Crystal record: Ag2CuAl3 (P4/mmm)

Ag2CuAl3 was modelled from Ir2CuAl3 (P4/mmm) by replacing Ir by Ag.

How was it computed?
Our DFT code relaxed the cell in r2SCAN, with our DFT code's soft PAW datasets, plane waves to 500 eV, Gaussian smearing of 0.1 eV. A copy was also relaxed with the hybrid HSE06 (our DFT code), PBEsol (our DFT code) and the machine-learned potential SevenNet-l3i5.

Computing times, on virtual CPUs of a shared AMD EPYC server
Method | k-points | One run
r2SCAN (our DFT code) | 13×13×4 | 38 s on 1 CPU
PBEsol (our DFT code) | 13×13×4 | 20 s on 1 CPU
SCAN (VASP) | 13×13×4 | not given
HSE06 (our DFT code) | 11×11×3 | 28 s on 4 CPUs
SevenNet-l3i5 | n/a | under 1 s on 1 CPU
One run is the wall time to compute the 6-atom cell from scratch, at fixed geometry with those k-points, plus any analysis of its bands, orbitals and charges, which differs between methods.

The cell's proportions changed by 28% as it relaxed. HSE06 tends to make a metal's bands too wide and its moments too large, so a GGA is often nearer to measurement. The density of states is a broadened average over interpolated bands, and can be 20% or more from the value at the Fermi level itself.

What does the calculation predict?
Formation energy (eV/atom): r2SCAN gives −0.036, HSE06 gives −0.040, PBEsol gives −0.079, SevenNet-l3i5 gives −0.098
Volume per atom (Å³): r2SCAN gives 15.34, HSE06 gives 15.80, PBEsol gives 15.15, SevenNet-l3i5 gives 15.75
Density of states at E_F (states/eV per atom): r2SCAN gives 0.32, HSE06 gives 0.29, PBEsol gives 0.36
Highest phonon at Γ (cm⁻¹): r2SCAN gives 257, HSE06 gives 235, SevenNet-l3i5 gives 232

It has no band gap in r2SCAN, and the states at the Fermi level are mainly Al p and Al s. It has none in HSE06 either.

What is known of its stability?
At 0 K, r2SCAN finds no imaginary vibration at the zone centre, though HSE06 finds almost no stiffness against one strain.

Where are the atoms?
The crystal is tetragonal (P4/mmm). Its primitive cell in extended XYZ format, in Å:
6
Lattice="2.8476 0 0 0 2.8476 0 0 0 11.3467" pbc="T T T"
Al 1.424 1.424 5.673
Al 1.424 1.424 1.604
Al 1.424 1.424 9.743
Cu 0 0 0
Ag 0 0 3.648
Ag 0 0 7.698